Relaxed structures: Au4Ag4Sn

In Au4Ag4Sn, every Sn atom was replaced by Si, Ge, Cd or Pb. Each began in the structure of Au4Ag4Sn, and the atoms and the lattice relaxed within its symmetry.

Au4Ag4Sn (I4/mmm), relaxed in r2SCAN:
{"group": "I4/mmm", "cell": {"a": 8.935, "c": 4.06}, "sites": [["Ag", "8i", 0, 0.3376, 0], ["Au", "8h", 0.1693, 0.1693, 0.5], ["Sn", "2a", 0, 0, 0]]}

Au4Ag4Sn (I4/mmm), relaxed in PBEsol:
{"group": "I4/mmm", "cell": {"a": 8.805, "c": 4.045}, "sites": [["Ag", "8i", 0, 0.337, 0], ["Au", "8h", 0.1692, 0.1692, 0.5], ["Sn", "2a", 0, 0, 0]]}

Au4Ag4Sn (I4/mmm), relaxed in HSE06:
{"group": "I4/mmm", "cell": {"a": 8.934, "c": 4.094}, "sites": [["Ag", "8i", 0, 0.3361, 0], ["Au", "8h", 0.1688, 0.1688, 0.5], ["Sn", "2a", 0, 0, 0]]}

Au4Ag4Si (I4/mmm), relaxed in PBEsol:
{"group": "I4/mmm", "cell": {"a": 9.206, "c": 3.519}, "sites": [["Ag", "8i", 0, 0.3363, 0], ["Au", "8h", 0.1603, 0.1603, 0.5], ["Si", "2a", 0, 0, 0]]}

Au4Ag4Si (I4/mmm), relaxed in HSE06 (doubtful: it relaxed to a cell whose proportions differ from the given one's by over 8%):
{"group": "I4/mmm", "cell": {"a": 9.639, "c": 3.338}, "sites": [["Ag", "8i", 0, 0.336, 0], ["Au", "8h", 0.1587, 0.1587, 0.5], ["Si", "2a", 0, 0, 0]]}

Au4Ag4Ge (I4/mmm), relaxed in PBEsol:
{"group": "I4/mmm", "cell": {"a": 8.751, "c": 3.967}, "sites": [["Ag", "8i", 0, 0.3351, 0], ["Au", "8h", 0.1661, 0.1661, 0.5], ["Ge", "2a", 0, 0, 0]]}

Au4Ag4Ge (I4/mmm), relaxed in HSE06:
{"group": "I4/mmm", "cell": {"a": 8.881, "c": 4.014}, "sites": [["Ag", "8i", 0, 0.3342, 0], ["Au", "8h", 0.1659, 0.1659, 0.5], ["Ge", "2a", 0, 0, 0]]}

Au4Ag4Cd (I4/mmm), relaxed in PBEsol:
{"group": "I4/mmm", "cell": {"a": 8.678, "c": 4.076}, "sites": [["Ag", "8i", 0, 0.3352, 0], ["Au", "8h", 0.1676, 0.1676, 0.5], ["Cd", "2a", 0, 0, 0]]}

Au4Ag4Cd (I4/mmm), relaxed in HSE06:
{"group": "I4/mmm", "cell": {"a": 8.81, "c": 4.139}, "sites": [["Ag", "8i", 0, 0.3344, 0], ["Au", "8h", 0.1676, 0.1676, 0.5], ["Cd", "2a", 0, 0, 0]]}

Au4Ag4Pb (I4/mmm), relaxed in PBEsol:
{"group": "I4/mmm", "cell": {"a": 8.88, "c": 4.087}, "sites": [["Ag", "8i", 0, 0.3394, 0], ["Au", "8h", 0.173, 0.173, 0.5], ["Pb", "2a", 0, 0, 0]]}

Au4Ag4Pb (I4/mmm), relaxed in HSE06:
{"group": "I4/mmm", "cell": {"a": 9.021, "c": 4.14}, "sites": [["Ag", "8i", 0, 0.3386, 0], ["Au", "8h", 0.173, 0.173, 0.5], ["Pb", "2a", 0, 0, 0]]}

Au4Ag4Ge (I4/mmm), held on the lattice of Au4Ag4Sn, relaxed in r2SCAN:
{"group": "I4/mmm", "cell": {"a": 8.934, "c": 4.06}, "sites": [["Ag", "8i", 0, 0.3354, 0], ["Au", "8h", 0.1667, 0.1667, 0.5], ["Ge", "2a", 0, 0, 0]]}

Au4Ag4Ge (I4/mmm), held on the lattice of Au4Ag4Sn, relaxed in PBEsol:
{"group": "I4/mmm", "cell": {"a": 8.805, "c": 4.045}, "sites": [["Ag", "8i", 0, 0.3349, 0], ["Au", "8h", 0.1665, 0.1665, 0.5], ["Ge", "2a", 0, 0, 0]]}

Au4Ag4Ge (I4/mmm), held on the lattice of Au4Ag4Sn, relaxed in HSE06:
{"group": "I4/mmm", "cell": {"a": 8.932, "c": 4.096}, "sites": [["Ag", "8i", 0, 0.3337, 0], ["Au", "8h", 0.1663, 0.1663, 0.5], ["Ge", "2a", 0, 0, 0]]}
